Relaxed structures: CuGaSe2

Biaxial strain was applied to CuGaSe2 in the (001) plane. Positive strain is tensile. The atoms and the rest of the lattice relaxed, so that the only stress is the imposed one.

CuGaSe2 (I-42d), -1.6% biaxial strain in the (001) plane, relaxed in PBEsol (GPAW):
{"group": "I-42d", "cell": {"a": 5.5, "c": 11.334}, "sites": [["Cu", "4a", 0, 0, 0], ["Ga", "4b", 0, 0, 0.5], ["Se", "8d", 0.2403, 0.75, 0.125]]}

CuGaSe2 (I-42d), -0.8% biaxial strain in the (001) plane, relaxed in PBEsol (GPAW):
{"group": "I-42d", "cell": {"a": 5.545, "c": 11.226}, "sites": [["Cu", "4a", 0, 0, 0], ["Ga", "4b", 0, 0, 0.5], ["Se", "8d", 0.2408, 0.75, 0.125]]}

CuGaSe2 (I-42d), +0.8% biaxial strain in the (001) plane, relaxed in PBEsol (GPAW):
{"group": "I-42d", "cell": {"a": 5.635, "c": 11.008}, "sites": [["Cu", "4a", 0, 0, 0], ["Ga", "4b", 0, 0, 0.5], ["Se", "8d", 0.2418, 0.75, 0.125]]}

CuGaSe2 (I-42d), +1.6% biaxial strain in the (001) plane, relaxed in PBEsol (GPAW):
{"group": "I-42d", "cell": {"a": 5.679, "c": 10.898}, "sites": [["Cu", "4a", 0, 0, 0], ["Ga", "4b", 0, 0, 0.5], ["Se", "8d", 0.2423, 0.75, 0.125]]}

CuGaSe2 (I-42d), +1.6% biaxial strain in the (001) plane, other dimensions held, relaxed in PBEsol (GPAW):
{"group": "I-42d", "cell": {"a": 5.679, "c": 11.117}, "sites": [["Cu", "4a", 0, 0, 0], ["Ga", "4b", 0, 0, 0.5], ["Se", "8d", 0.2422, 0.75, 0.125]]}
